GeSbSe (Pnna)

The starting structure is that of GeAsSe (Pnna), with As replaced by Sb.

How was it computed?
PBE+D3(BJ): plane-wave DFT (VASP), gave the structure
HSE06@PBE: hybrid DFT (GPAW), at the PBE+D3(BJ) geometry
PET-OMAD-S+D3(BJ): machine-learned potential, relaxed for itself

Computing times, on virtual CPUs of a shared server
Method | k-points | One run
PBE+D3(BJ) (VASP) | 4×2×2 | not given
HSE06@PBE (GPAW) | 2×1×1 | 99 s on 6 CPUs
PET-OMAD-S+D3(BJ) | n/a | under 1 s on 1 CPU
One run is the wall time to compute the 24-atom cell from scratch, at fixed geometry with those k-points, plus any analysis of its bands, orbitals and charges, which differs between methods.

The HSE06@PBE k-mesh misses a band edge, which was reached by a step of 0.21 eV along the PBE+D3(BJ) bands.

What does the calculation predict?
Method | Band gap (eV) | Formation energy (eV/atom) | Volume per atom (Å³) | Bulk modulus (GPa)
PBE+D3(BJ) | 0.83 | −0.092 | 28.75 | n/a
HSE06@PBE | 1.33 | n/a | n/a | n/a
PET-OMAD-S+D3(BJ) | n/a | −0.057 | 26.60 | 33

In PBE+D3(BJ) the gap is direct; the valence edge is mainly Se p and Sb p.

What is known of its stability?
At 0 K, PET-OMAD-S+D3(BJ) finds no imaginary vibration in a supercell of 48 atoms.

Where are the atoms?
Orthorhombic, Pnna (No. 52), with a = 5.378 Å, b = 10.787 Å, c = 11.895 Å
Ge 4c (3/4, 0, 0.2405), 4d (0.324, 1/4, 1/4)
Se 8e (0.581, 0.1490, 0.1121)
Sb 8e (0.074, 0.1000, 0.3876)

Ge has 2 Sb at 2.67 to 2.69 and 2 Se at 2.40 to 2.41 Å.